Hf2SnS4Te2 (P3m1)

Hf2SnS4Te2 was modelled from Hf2ZrS4Te2 (P3m1; itself made from HfS2 by substitution) by replacing Zr by Sn.

Method
Structure relaxed by r2SCAN+D3(BJ) in the program VASP. Relaxed separately: rev-vdW-DF2 (VASP).

Computing times, on virtual CPUs of a shared Intel Xeon server
Method | k-points | One run
r2SCAN+D3(BJ) (VASP) | 10×10×2 | 2.9 min on 4 CPUs
rev-vdW-DF2 (VASP) | 10×10×2 | 2.2 min on 12 CPUs
r2SCAN (VASP) | 10×10×2 | 18 min on 1 CPU
HSEsol (VASP) | 6×6×1 | 5.6 min on 16 CPUs
HSE06+D3(BJ) (VASP) | 10×10×2 | 21 min on 16 CPUs
One run is the wall time to compute the 9-atom cell from scratch, at fixed geometry with those k-points, plus any analysis of its bands, orbitals and charges, which differs between methods. HSE06+D3(BJ) (VASP) takes its exact exchange from every second k-point along each axis.

The formation energy's elemental references include the S8 molecule. The density of states is a broadened average over interpolated bands, and can be 20% or more from the value at the Fermi level itself.

Structure
The crystal is trigonal (P3m1). Its primitive cell in extended XYZ format, in Å:
9
Lattice="3.748 0 0 -1.874 3.2458 0 0 0 18.7486" pbc="T T T"
S 1.874 1.082 4.7
S 0 2.164 1.684
S 0 2.164 7.455
S 0 2.164 14.084
Sn 0 0 12.64
Te 1.874 1.082 10.735
Te 1.874 1.082 17.24
Hf 0 0 0.383
Hf 0 0 6.073

Properties
Method | Formation energy (eV/atom) | Volume per atom (Å³) | Density of states at E_F (states/eV per atom)
r2SCAN+D3(BJ) | −1.175 | 25.34 | 0.18
rev-vdW-DF2 | −1.054 | 25.16 | 0.32

It has no band gap in r2SCAN+D3(BJ), and the states at the Fermi level are mainly Te p and Hf d. It has none in HSE06+D3(BJ) either.